Relaxed structures: LaC8

In LaC8, a fraction x of the C atoms was replaced by B. Every composition used one cell of 9 atoms with 8 of these sites, and the atoms and the lattice relaxed.

LaC8 (P6/mmm), relaxed in PBEsol (VASP):
{"group": "P6/mmm", "cell": {"a": 4.989, "c": 4.655}, "sites": [["C", "2d", "1/3", "2/3", 0.5], ["C", "6m", 0.1675, 0.3351, 0.5], ["La", "1a", 0, 0, 0]]}

LaC8 (P6/mmm), relaxed in WC (GPAW):
{"group": "P6/mmm", "cell": {"a": 4.982, "c": 4.676}, "sites": [["C", "2d", "1/3", "2/3", 0.5], ["C", "6m", 0.1675, 0.335, 0.5], ["La", "1a", 0, 0, 0]]}

LaC8 (P6/mmm), relaxed in optPBE-vdW (VASP):
{"group": "P6/mmm", "cell": {"a": 5.014, "c": 4.75}, "sites": [["C", "2d", "1/3", "2/3", 0.5], ["C", "6m", 0.1676, 0.3352, 0.5], ["La", "1a", 0, 0, 0]]}

LaC8 (P6/mmm), relaxed in MS2 (GPAW):
{"group": "P6/mmm", "cell": {"a": 4.968, "c": 4.728}, "sites": [["C", "2d", "1/3", "2/3", 0.5], ["C", "6m", 0.1675, 0.335, 0.5], ["La", "1a", 0, 0, 0]]}

LaC8 (P6/mmm), relaxed in HSE06 (VASP):
{"group": "P6/mmm", "cell": {"a": 4.975, "c": 4.686}, "sites": [["C", "2d", "1/3", "2/3", 0.5], ["C", "6m", 0.1676, 0.3352, 0.5], ["La", "1a", 0, 0, 0]]}

LaB2C6 (P6/mmm), relaxed in PBEsol (VASP):
{"group": "P6/mmm", "cell": {"a": 5.205, "c": 4.578}, "sites": [["B", "2d", "1/3", "2/3", 0.5], ["C", "6m", 0.1621, 0.3242, 0.5], ["La", "1a", 0, 0, 0]]}

LaB2C6 (P6/mmm), relaxed in WC (GPAW):
{"group": "P6/mmm", "cell": {"a": 5.198, "c": 4.599}, "sites": [["B", "2d", "1/3", "2/3", 0.5], ["C", "6m", 0.162, 0.3241, 0.5], ["La", "1a", 0, 0, 0]]}

LaB2C6 (P6/mmm), relaxed in optPBE-vdW (VASP):
{"group": "P6/mmm", "cell": {"a": 5.23, "c": 4.657}, "sites": [["B", "2d", "1/3", "2/3", 0.5], ["C", "6m", 0.1623, 0.3245, 0.5], ["La", "1a", 0, 0, 0]]}

LaB4C4 (P-6m2), relaxed in PBEsol (VASP):
{"group": "P-6m2", "cell": {"a": 5.391, "c": 4.58}, "sites": [["B", "1d", "1/3", "2/3", 0.5], ["B", "3k", 0.3387, 0.1694, 0.5], ["C", "1f", "2/3", "1/3", 0.5], ["C", "3k", 0.166, 0.3321, 0.5], ["La", "1a", 0, 0, 0]]}

LaB4C4 (P-6m2), relaxed in WC (GPAW):
{"group": "P-6m2", "cell": {"a": 5.388, "c": 4.59}, "sites": [["B", "1d", "1/3", "2/3", 0.5], ["B", "3k", 0.3387, 0.1693, 0.5], ["C", "1f", "2/3", "1/3", 0.5], ["C", "3k", 0.166, 0.3321, 0.5], ["La", "1a", 0, 0, 0]]}

LaB4C4 (P-6m2), relaxed in optPBE-vdW (VASP):
{"group": "P-6m2", "cell": {"a": 5.421, "c": 4.642}, "sites": [["B", "1d", "1/3", "2/3", 0.5], ["B", "3k", 0.3387, 0.1694, 0.5], ["C", "1f", "2/3", "1/3", 0.5], ["C", "3k", 0.1661, 0.3322, 0.5], ["La", "1a", 0, 0, 0]]}

LaB4C4 (P-6m2), relaxed in MS2 (GPAW):
{"group": "P-6m2", "cell": {"a": 5.398, "c": 4.612}, "sites": [["B", "1d", "1/3", "2/3", 0.5], ["B", "3k", 0.3373, 0.1686, 0.5], ["C", "1f", "2/3", "1/3", 0.5], ["C", "3k", 0.166, 0.332, 0.5], ["La", "1a", 0, 0, 0]]}

LaB4C4 (P-6m2), relaxed in HSE06 (VASP):
{"group": "P-6m2", "cell": {"a": 5.403, "c": 4.605}, "sites": [["B", "1d", "1/3", "2/3", 0.5], ["B", "3k", 0.3375, 0.1687, 0.5], ["C", "1f", "2/3", "1/3", 0.5], ["C", "3k", 0.1659, 0.3318, 0.5], ["La", "1a", 0, 0, 0]]}

LaB7C (P-6m2), unstable to distortion according to a learned potential, relaxed in PBEsol (VASP):
{"group": "P-6m2", "cell": {"a": 5.707, "c": 4.586}, "sites": [["B", "1d", "1/3", "2/3", 0.5], ["B", "3k", 0.1622, 0.3244, 0.5], ["B", "3k", 0.3583, 0.1791, 0.5], ["C", "1f", "2/3", "1/3", 0.5], ["La", "1a", 0, 0, 0]]}

LaB7C (P-6m2), unstable to distortion according to a learned potential, relaxed in WC (GPAW):
{"group": "P-6m2", "cell": {"a": 5.7, "c": 4.61}, "sites": [["B", "1d", "1/3", "2/3", 0.5], ["B", "3k", 0.162, 0.3239, 0.5], ["B", "3k", 0.3584, 0.1792, 0.5], ["C", "1f", "2/3", "1/3", 0.5], ["La", "1a", 0, 0, 0]]}

LaB7C (P-6m2), unstable to distortion according to a learned potential, relaxed in optPBE-vdW (VASP):
{"group": "P-6m2", "cell": {"a": 5.74, "c": 4.652}, "sites": [["B", "1d", "1/3", "2/3", 0.5], ["B", "3k", 0.1628, 0.3256, 0.5], ["B", "3k", 0.3578, 0.1789, 0.5], ["C", "1f", "2/3", "1/3", 0.5], ["La", "1a", 0, 0, 0]]}

LaB8 (P6/mmm), unstable to distortion according to a learned potential, relaxed in PBEsol (VASP):
{"group": "P6/mmm", "cell": {"a": 5.832, "c": 4.6}, "sites": [["B", "2d", "1/3", "2/3", 0.5], ["B", "6m", 0.1664, 0.3329, 0.5], ["La", "1a", 0, 0, 0]]}

LaB8 (P6/mmm), unstable to distortion according to a learned potential, relaxed in WC (GPAW):
{"group": "P6/mmm", "cell": {"a": 5.83, "c": 4.605}, "sites": [["B", "2d", "1/3", "2/3", 0.5], ["B", "6m", 0.1666, 0.3331, 0.5], ["La", "1a", 0, 0, 0]]}

LaB8 (P6/mmm), unstable to distortion according to a learned potential, relaxed in optPBE-vdW (VASP):
{"group": "P6/mmm", "cell": {"a": 5.867, "c": 4.662}, "sites": [["B", "2d", "1/3", "2/3", 0.5], ["B", "6m", 0.1666, 0.3333, 0.5], ["La", "1a", 0, 0, 0]]}

LaB8 (P6/mmm), unstable to distortion according to a learned potential, relaxed in MS2 (GPAW):
{"group": "P6/mmm", "cell": {"a": 5.849, "c": 4.624}, "sites": [["B", "2d", "1/3", "2/3", 0.5], ["B", "6m", 0.1668, 0.3335, 0.5], ["La", "1a", 0, 0, 0]]}

LaB8 (P6/mmm), unstable to distortion according to a learned potential, relaxed in HSE06 (VASP):
{"group": "P6/mmm", "cell": {"a": 5.844, "c": 4.681}, "sites": [["B", "2d", "1/3", "2/3", 0.5], ["B", "6m", 0.1659, 0.3318, 0.5], ["La", "1a", 0, 0, 0]]}
